Relaxed structures: K2BC3N3

In K2BC3N3, one N atom in 12 (5-fold site) was replaced by O, P or Ge. All runs used one cell of 36 atoms, in which the atoms and the lattice relaxed.

K2BC3N3 (Fdd2), relaxed in HSE06:
{"group": "Fdd2", "cell": {"a": 10.823, "b": 13.488, "c": 9.03}, "sites": [["B", "8a", 0, 0, 0.29], ["C", "8a", 0, 0, 0.1241], ["C", "16b", 0.0991, 0.4444, 0.8726], ["K", "16b", 0.0871, 0.2048, 0.0013], ["N", "8a", 0, 0, 0.9941], ["N", "16b", 0.0716, 0.1527, 0.685]]}

K2BC3N3 (Fdd2), relaxed in PBEsol:
{"group": "Fdd2", "cell": {"a": 10.66, "b": 13.288, "c": 8.956}, "sites": [["B", "8a", 0, 0, 0.2907], ["C", "8a", 0, 0, 0.1233], ["C", "16b", 0.1008, 0.4437, 0.8735], ["K", "16b", 0.0864, 0.2049, 0.0006], ["N", "8a", 0, 0, 0.9909], ["N", "16b", 0.0674, 0.1511, 0.6864]]}

K2BC3N3 (Fdd2), relaxed in r2SCAN:
{"group": "Fdd2", "cell": {"a": 10.704, "b": 13.326, "c": 8.965}, "sites": [["B", "8a", 0, 0, 0.2913], ["C", "8a", 0, 0, 0.124], ["C", "16b", 0.1007, 0.4441, 0.8738], ["K", "16b", 0.0854, 0.2054, 0], ["N", "8a", 0, 0, 0.9925], ["N", "16b", 0.0676, 0.152, 0.6854]]}

K2BC3N3 (Fdd2), relaxed in r2SCAN+D3(BJ)-ATM:
{"group": "Fdd2", "cell": {"a": 10.682, "b": 13.228, "c": 8.931}, "sites": [["B", "8a", 0, 0, 0.2915], ["C", "8a", 0, 0, 0.1237], ["C", "16b", 0.1014, 0.4442, 0.8741], ["K", "16b", 0.0858, 0.2054, 0.9999], ["N", "8a", 0, 0, 0.9919], ["N", "16b", 0.0663, 0.1522, 0.6855]]}

O substituting for N (5-fold site) in K2BC3N3 (Fdd2), 1 in 12, spin-polarized, relaxed in HSE06:
36
Lattice="5.3346 -6.7398 0 5.4112 6.8008 0 0 0 9.0044" pbc="T T T"
O 0 0 0.134
N 3.473 -1.33 0.588
N 7.273 1.391 0.588
C 4.319 -0.748 1.149
C 6.427 0.809 1.149
C 2.706 3.4 1.15
B 5.373 0.031 1.893
K 8.982 -0.57 2.2
K 1.764 0.631 2.2
N 2.706 3.4 2.324
N 4.578 -4.712 2.806
N 6.168 4.773 2.806
C 3.728 -4.136 3.369
C 5.373 0.031 3.392
C 7.018 4.197 3.369
B 2.667 -3.37 4.113
K 6.271 -2.728 4.487
K 4.475 2.789 4.487
N 5.373 0.031 4.565
N 8.831 -1.295 5.109
N 1.915 1.356 5.109
C 2.667 -3.37 5.612
C 9.688 -0.721 5.653
C 1.057 0.782 5.653
B 0 0 6.459
N 2.667 -3.37 6.786
K 3.6 -0.58 6.775
K 7.146 0.641 6.775
N 6.122 -2.021 7.337
N 4.624 2.082 7.337
C 6.974 -2.585 7.908
C 0 0 7.901
C 3.772 2.646 7.908
B 2.706 3.4 8.657
K 4.441 -4.029 8.948
K 6.305 4.09 8.948

O substituting for N (5-fold site) in K2BC3N3 (Fdd2), 1 in 12, spin-polarized, relaxed in PBEsol:
36
Lattice="5.2653 -6.6283 0 5.3417 6.689 0 0 0 8.9166" pbc="T T T"
O 0 0 0.135
N 3.374 -1.321 0.569
N 7.233 1.382 0.569
C 4.241 -0.74 1.125
C 6.366 0.8 1.125
C 2.671 3.345 1.156
B 5.303 0.03 1.862
K 8.85 -0.56 2.206
K 1.757 0.62 2.206
N 2.671 3.345 2.342
N 4.568 -4.651 2.757
N 6.039 4.712 2.757
C 3.7 -4.073 3.317
C 6.907 4.134 3.317
C 5.303 0.03 3.362
B 2.633 -3.314 4.056
K 6.183 -2.689 4.465
N 5.303 0.03 4.547
K 4.424 2.75 4.465
N 8.646 -1.303 5.07
N 1.961 1.363 5.07
C 2.633 -3.314 5.556
C 9.538 -0.719 5.58
C 1.069 0.78 5.58
B 0 0 6.361
N 2.633 -3.314 6.741
K 3.545 -0.561 6.713
K 7.062 0.621 6.713
N 5.99 -1.972 7.266
N 4.617 2.033 7.266
C 6.863 -2.536 7.832
C 0 0 7.811
C 3.744 2.597 7.832
B 2.671 3.345 8.575
K 4.385 -3.953 8.862
K 6.222 4.014 8.862

O substituting for N (5-fold site) in K2BC3N3 (Fdd2), 1 in 12, spin-polarized, relaxed in r2SCAN:
36
Lattice="5.2939 -6.6421 0 5.366 6.6991 0 0 0 8.9292" pbc="T T T"
O 0 0 0.136
N 3.396 -1.315 0.581
N 7.264 1.372 0.581
C 4.265 -0.739 1.126
C 6.395 0.796 1.126
C 2.683 3.35 1.145
B 5.33 0.029 1.862
K 8.893 -0.554 2.203
K 1.767 0.611 2.203
N 2.683 3.35 2.323
N 4.589 -4.644 2.779
N 6.071 4.701 2.779
C 3.719 -4.075 3.329
C 6.941 4.132 3.329
C 5.33 0.029 3.361
B 2.647 -3.321 4.067
K 6.207 -2.702 4.466
N 5.33 0.029 4.54
K 4.453 2.759 4.466
N 8.703 -1.285 5.071
N 1.957 1.342 5.071
C 2.647 -3.321 5.567
C 9.589 -0.714 5.587
C 1.071 0.772 5.587
B 0 0 6.379
N 2.647 -3.321 6.745
K 3.557 -0.562 6.725
K 7.103 0.619 6.725
N 6.026 -1.993 7.277
N 4.634 2.05 7.277
C 6.9 -2.549 7.834
C 0 0 7.825
C 3.76 2.606 7.834
B 2.683 3.35 8.576
K 4.42 -3.96 8.889
K 6.24 4.017 8.889

O substituting for N (5-fold site) in K2BC3N3 (Fdd2), 1 in 12, spin-polarized, relaxed in r2SCAN+D3(BJ)-ATM:
36
Lattice="5.276 -6.5992 0 5.3466 6.6549 0 0 0 8.896" pbc="T T T"
O 0 0 0.141
N 3.372 -1.31 0.58
N 7.251 1.366 0.58
C 4.244 -0.737 1.121
C 6.378 0.793 1.121
C 2.673 3.327 1.141
B 5.311 0.028 1.854
K 8.862 -0.551 2.196
K 1.761 0.606 2.196
N 2.673 3.327 2.319
N 4.588 -4.614 2.768
N 6.035 4.669 2.768
C 3.713 -4.049 3.313
C 6.91 4.104 3.313
C 5.311 0.028 3.353
B 2.638 -3.3 4.049
K 6.187 -2.685 4.45
K 4.435 2.74 4.45
N 5.311 0.028 4.531
N 8.66 -1.278 5.05
N 1.963 1.334 5.05
C 2.638 -3.3 5.548
C 9.55 -0.711 5.562
C 1.073 0.767 5.562
B 0 0 6.352
N 2.638 -3.3 6.725
K 3.543 -0.558 6.702
K 7.079 0.614 6.702
N 5.991 -1.98 7.248
N 4.631 2.036 7.248
C 6.869 -2.533 7.801
C 0 0 7.797
C 3.754 2.589 7.801
B 2.673 3.327 8.54
K 4.405 -3.935 8.856
K 6.218 3.99 8.856

P substituting for N (5-fold site) in K2BC3N3 (Fdd2), 1 in 12, relaxed in HSE06:
36
Lattice="5.276 -6.9823 0 5.2512 6.9627 0 0 0 9.3585" pbc="T T T"
K 4.373 -3.962 0.042
K 6.154 3.942 0.042
N 3.463 -1.418 0.7
N 7.065 1.398 0.7
C 2.626 3.481 1.155
C 4.262 -0.825 1.317
C 6.266 0.805 1.317
B 5.264 -0.01 2.094
N 2.626 3.481 2.329
K 8.638 -0.677 2.452
K 1.889 0.657 2.452
N 4.443 -4.945 3.026
N 6.084 4.925 3.026
C 3.64 -4.327 3.612
C 5.264 -0.01 3.599
C 6.887 4.307 3.612
B 2.638 -3.491 4.373
K 6.096 -2.854 4.702
K 4.431 2.834 4.702
N 5.264 -0.01 4.772
N 8.597 -1.489 5.134
N 1.93 1.469 5.134
C 9.466 -0.842 5.567
C 1.061 0.822 5.567
C 2.638 -3.491 5.878
B 0 0 6.263
N 2.638 -3.491 7.053
K 3.435 -0.614 7.143
K 7.092 0.595 7.143
N 6.083 -2.057 7.673
C 0 0 7.725
N 4.444 2.037 7.673
C 6.894 -2.673 8.252
C 3.633 2.654 8.252
B 2.626 3.481 9.009
P 0 0 9.311

P substituting for N (5-fold site) in K2BC3N3 (Fdd2), 1 in 12, relaxed in PBEsol:
36
Lattice="5.1552 -6.864 0 5.17 6.8745 0 0 0 9.2695" pbc="T T T"
K 4.274 -3.891 0.035
K 6.051 3.902 0.035
N 3.329 -1.393 0.67
N 6.996 1.403 0.67
C 2.585 3.437 1.169
C 4.15 -0.8 1.283
C 6.175 0.811 1.283
B 5.163 0.005 2.055
N 2.585 3.437 2.355
K 8.475 -0.659 2.457
K 1.85 0.669 2.457
N 4.4 -4.893 2.964
N 5.926 4.903 2.964
C 3.58 -4.268 3.547
C 6.745 4.279 3.547
C 5.163 0.005 3.56
B 2.578 -3.432 4.304
K 5.954 -2.802 4.67
N 5.163 0.005 4.746
K 4.371 2.812 4.67
N 8.38 -1.472 5.1
N 1.945 1.483 5.1
C 9.265 -0.813 5.519
C 1.06 0.824 5.519
C 2.578 -3.432 5.809
B 0 0 6.203
N 2.578 -3.432 6.996
K 3.356 -0.59 7.07
K 6.969 0.6 7.07
N 5.904 -1.986 7.596
N 4.421 1.997 7.596
C 0 0 7.674
C 6.73 -2.603 8.177
C 3.595 2.613 8.177
B 2.585 3.437 8.934
P 0 0 9.267

P substituting for N (5-fold site) in K2BC3N3 (Fdd2), 1 in 12, relaxed in r2SCAN:
36
Lattice="5.2222 -6.8697 0 5.2213 6.8683 0 0 0 9.2655" pbc="T T T"
K 4.326 -3.877 0.062
K 6.117 3.876 0.062
N 3.365 -1.366 0.683
N 7.078 1.365 0.683
C 2.611 3.434 1.163
C 4.196 -0.791 1.284
C 6.247 0.79 1.284
B 5.222 -0.001 2.054
N 2.611 3.434 2.342
K 8.568 -0.656 2.446
K 1.875 0.655 2.446
N 4.457 -4.862 2.972
N 5.987 4.861 2.972
C 3.628 -4.255 3.546
C 6.815 4.253 3.546
C 5.222 -0.001 3.559
B 2.611 -3.435 4.302
K 6.026 -2.819 4.683
N 5.222 -0.001 4.738
K 4.418 2.818 4.683
N 8.468 -1.452 5.107
N 1.975 1.45 5.107
C 9.366 -0.81 5.504
C 1.077 0.808 5.504
C 2.611 -3.435 5.808
B 0 0 6.181
N 2.611 -3.435 6.988
K 3.385 -0.582 7.064
K 7.058 0.58 7.064
N 5.975 -2.024 7.598
C 0 0 7.649
N 4.469 2.023 7.598
C 6.809 -2.626 8.17
C 3.635 2.625 8.17
B 2.611 3.434 8.924
P 0 0 9.235

P substituting for N (5-fold site) in K2BC3N3 (Fdd2), 1 in 12, relaxed in r2SCAN+D3(BJ)-ATM:
36
Lattice="5.2061 -6.8305 0 5.2055 6.8294 0 0 0 9.2287" pbc="T T T"
K 4.303 -3.853 0.066
K 6.109 3.852 0.066
N 3.339 -1.353 0.677
N 7.073 1.352 0.677
C 2.603 3.415 1.168
C 4.175 -0.784 1.276
C 6.236 0.783 1.276
B 5.206 -0.001 2.044
N 2.603 3.415 2.347
K 8.546 -0.661 2.431
K 1.865 0.66 2.431
N 4.45 -4.838 2.959
N 5.961 4.837 2.959
C 3.62 -4.233 3.533
C 5.206 -0.001 3.548
C 6.791 4.232 3.533
B 2.603 -3.415 4.288
K 6.009 -2.807 4.662
N 5.206 -0.001 4.727
K 4.402 2.806 4.662
N 8.426 -1.441 5.086
N 1.986 1.44 5.086
C 9.329 -0.802 5.476
C 1.083 0.801 5.476
C 2.603 -3.415 5.792
B 0 0 6.148
N 2.603 -3.415 6.972
K 3.394 -0.589 7.022
K 7.017 0.587 7.022
N 5.947 -2.011 7.57
C 0 0 7.615
N 4.465 2.01 7.57
C 6.783 -2.611 8.141
C 3.629 2.61 8.141
B 2.603 3.415 8.894
P 0 0 9.2

Ge substituting for N (5-fold site) in K2BC3N3 (Fdd2), 1 in 12, spin-polarized, relaxed in HSE06:
36
Lattice="5.1512 -7.0627 0 5.1884 7.09 0 0 0 9.5421" pbc="T T T"
K 4.324 -3.941 0.052
K 6.015 3.968 0.052
N 3.39 -1.428 0.731
N 6.949 1.455 0.731
C 2.594 3.545 1.15
C 4.18 -0.819 1.345
C 6.159 0.846 1.345
B 5.17 0.014 2.121
N 2.594 3.545 2.324
K 8.489 -0.684 2.513
K 1.851 0.711 2.513
N 4.309 -5.044 3.152
N 6.031 5.071 3.152
C 5.17 0.014 3.628
C 3.537 -4.404 3.756
C 6.803 4.431 3.756
B 2.576 -3.531 4.529
K 5.928 -2.833 4.81
N 5.17 0.014 4.801
K 4.411 2.86 4.81
N 8.444 -1.522 5.188
N 1.895 1.549 5.188
C 9.299 -0.835 5.575
C 1.04 0.862 5.575
C 2.576 -3.531 6.035
B 0 0 6.284
N 2.576 -3.531 7.211
K 3.299 -0.591 7.372
K 7.04 0.618 7.372
C 0 0 7.747
N 5.989 -2.014 7.832
N 4.35 2.041 7.832
C 6.777 -2.651 8.421
C 3.563 2.679 8.421
B 2.594 3.545 9.186
Ge 0 0 9.479

Ge substituting for N (5-fold site) in K2BC3N3 (Fdd2), 1 in 12, spin-polarized, relaxed in PBEsol:
36
Lattice="5.0328 -6.9376 0 5.1133 6.9971 0 0 0 9.4316" pbc="T T T"
K 4.222 -3.873 0.05
K 5.924 3.933 0.05
N 3.25 -1.393 0.69
N 6.896 1.453 0.69
C 2.557 3.499 1.17
C 4.067 -0.788 1.296
C 6.079 0.847 1.296
B 5.073 0.03 2.065
N 2.557 3.499 2.357
K 8.328 -0.659 2.514
K 1.818 0.718 2.514
N 4.269 -4.98 3.079
N 5.877 5.04 3.079
C 5.073 0.03 3.573
C 3.48 -4.338 3.682
C 6.666 4.398 3.682
B 2.516 -3.469 4.453
K 5.795 -2.786 4.77
N 5.073 0.03 4.759
K 4.351 2.846 4.77
N 8.23 -1.501 5.154
N 1.916 1.561 5.154
C 9.105 -0.803 5.52
C 1.041 0.863 5.52
C 2.516 -3.469 5.959
B 0 0 6.209
N 2.516 -3.469 7.146
K 3.229 -0.565 7.267
K 6.917 0.624 7.267
N 5.813 -1.944 7.737
C 0 0 7.68
N 4.333 2.003 7.737
C 6.616 -2.579 8.331
C 3.53 2.638 8.331
B 2.557 3.499 9.096
Ge 0 0 9.421

Ge substituting for N (5-fold site) in K2BC3N3 (Fdd2), 1 in 12, spin-polarized, relaxed in r2SCAN:
36
Lattice="5.1211 -6.9373 0 5.1797 6.9799 0 0 0 9.4114" pbc="T T T"
K 4.287 -3.864 0.102
K 6.014 3.906 0.102
N 3.305 -1.371 0.716
N 6.995 1.413 0.716
C 2.59 3.49 1.166
C 4.133 -0.783 1.311
C 6.167 0.826 1.311
B 5.15 0.021 2.079
N 2.59 3.49 2.346
K 8.448 -0.656 2.481
K 1.853 0.699 2.481
N 4.346 -4.932 3.07
N 5.955 4.975 3.07
C 5.15 0.021 3.587
C 3.544 -4.314 3.67
C 6.756 4.357 3.67
B 2.561 -3.469 4.442
K 5.894 -2.805 4.769
N 5.15 0.021 4.766
K 4.406 2.847 4.769
N 8.343 -1.473 5.138
N 1.958 1.516 5.138
C 9.234 -0.797 5.479
C 1.067 0.84 5.479
C 2.561 -3.469 5.949
B 0 0 6.162
N 2.561 -3.469 7.13
K 3.283 -0.562 7.24
K 7.018 0.604 7.24
C 0 0 7.628
N 5.902 -1.99 7.727
N 4.399 2.032 7.727
C 6.716 -2.608 8.31
C 3.584 2.651 8.31
B 2.59 3.49 9.072
Ge 0 0 9.36

Ge substituting for N (5-fold site) in K2BC3N3 (Fdd2), 1 in 12, spin-polarized, relaxed in r2SCAN+D3(BJ)-ATM:
36
Lattice="5.1047 -6.906 0 5.1645 6.9495 0 0 0 9.3667" pbc="T T T"
K 4.263 -3.85 0.1
K 6.006 3.894 0.1
N 3.289 -1.363 0.713
N 6.98 1.407 0.713
C 2.582 3.475 1.177
C 4.117 -0.78 1.31
C 6.152 0.823 1.31
B 5.135 0.022 2.079
N 2.582 3.475 2.357
K 8.422 -0.665 2.456
K 1.847 0.708 2.456
N 4.336 -4.915 3.054
N 5.933 4.958 3.054
C 5.135 0.022 3.586
C 3.535 -4.298 3.655
C 6.734 4.342 3.655
B 2.552 -3.453 4.426
K 5.881 -2.798 4.74
K 4.388 2.842 4.74
N 5.135 0.022 4.764
N 8.298 -1.462 5.11
N 1.971 1.505 5.11
C 9.195 -0.789 5.441
C 1.074 0.832 5.441
C 2.552 -3.453 5.932
B 0 0 6.118
N 2.552 -3.453 7.112
K 3.301 -0.572 7.179
K 6.968 0.616 7.179
C 0 0 7.582
N 5.877 -1.981 7.692
N 4.392 2.024 7.692
C 6.692 -2.595 8.278
C 3.577 2.639 8.278
B 2.582 3.475 9.04
Ge 0 0 9.312
